Relaxed structures: SrZnNF

Films of SrZnNF with (100) faces were cut to different thicknesses. Each has the bulk's composition, and bare surfaces. The in-plane lattice was held at the bulk's, and all atoms relaxed.

SrZnNF (P4/nmm), relaxed in AM05 (SIESTA):
{"group": "P4/nmm", "origin": 2, "cell": {"a": 3.664, "c": 8.417}, "sites": [["F", "2b", 0.25, 0.75, 0.5], ["N", "2c", 0.25, 0.25, 0.1341], ["Sr", "2c", 0.25, 0.25, 0.6855], ["Zn", "2a", 0.25, 0.75, 0]]}

The (100) surface of SrZnNF (P4/nmm), 3.7 Å film, relaxed in PBEsol (Quantum ESPRESSO):
8
Lattice="3.6538 0 0 0 8.3449 0 0 0 14.8299" pbc="T T F"
F 0 4.351 6.183
Sr 1.827 2.901 6.521
Zn 0 7.774 6.789
N 0 1.346 7.406
N 1.827 6.999 7.424
Zn 1.827 0.571 8.041
Sr 0 5.444 8.309
F 1.827 3.994 8.647

The (100) surface of SrZnNF (P4/nmm), 3.7 Å film, relaxed in AM05 (SIESTA):
8
Lattice="3.6643 0 0 0 8.4173 0 0 0 14.8299" pbc="T T F"
F 0 4.151 6.152
Zn 0 8.044 6.595
Sr 1.832 2.781 6.812
N 1.832 7.145 7.049
N 0 1.272 7.781
Sr 0 5.636 8.018
Zn 1.832 0.373 8.235
F 1.832 4.267 8.678

The (100) surface of SrZnNF (P4/nmm), 5.5 Å film, relaxed in PBEsol (Quantum ESPRESSO):
12
Lattice="3.6538 0 0 0 8.3449 0 0 0 16.6598" pbc="T T F"
Zn 0 7.888 6.242
F 0 4.031 6.265
Sr 1.827 2.555 6.622
N 1.827 7.629 6.55
Zn 1.827 0.238 8.33
N 0 1.44 8.33
F 1.827 4.238 8.33
Sr 0 5.627 8.33
Sr 1.827 2.555 10.038
N 1.827 7.629 10.109
F 0 4.031 10.395
Zn 0 7.888 10.417

The (100) surface of SrZnNF (P4/nmm), 5.5 Å film, relaxed in AM05 (SIESTA):
12
Lattice="3.6643 0 0 0 8.4173 0 0 0 16.6598" pbc="T T F"
F 0 4.028 6.223
Zn 0 8.109 6.371
Sr 1.832 2.574 6.613
N 1.832 7.631 6.556
Zn 1.832 0.176 8.33
N 0 1.401 8.33
F 1.832 4.264 8.33
Sr 0 5.706 8.33
Sr 1.832 2.574 10.046
N 1.832 7.631 10.104
Zn 0 8.109 10.289
F 0 4.028 10.437

The (100) surface of SrZnNF (P4/nmm), 7.3 Å film, relaxed in PBEsol (Quantum ESPRESSO):
16
Lattice="3.6538 0 0 0 8.3449 0 0 0 18.4897" pbc="T T F"
F 0 3.241 5.474
Zn 0 7.838 5.999
N 1.827 8.009 6.32
Sr 1.827 2.345 6.445
F 1.827 4.163 8.083
Zn 1.827 0.089 8.313
Sr 0 5.744 8.51
N 0 1.299 8.651
N 1.827 7.046 9.838
Sr 1.827 2.601 9.979
Zn 0 8.256 10.176
F 0 4.182 10.407
Sr 0 6 12.044
N 0 0.336 12.17
Zn 1.827 0.506 12.491
F 1.827 5.104 13.016

The (100) surface of SrZnNF (P4/nmm), 7.3 Å film, relaxed in AM05 (SIESTA):
16
Lattice="3.6643 0 0 0 8.4173 0 0 0 18.4897" pbc="T T F"
F 0 3.186 5.397
Zn 0 7.905 6.018
N 1.832 8.058 6.328
Sr 1.832 2.337 6.438
F 1.832 4.196 8.066
Zn 1.832 0.073 8.312
Sr 0 5.804 8.512
N 0 1.305 8.631
N 1.832 7.112 9.859
Sr 1.832 2.613 9.978
Zn 0 8.344 10.177
F 0 4.221 10.423
Sr 0 6.08 12.052
N 0 0.359 12.162
Zn 1.832 0.512 12.472
F 1.832 5.231 13.093
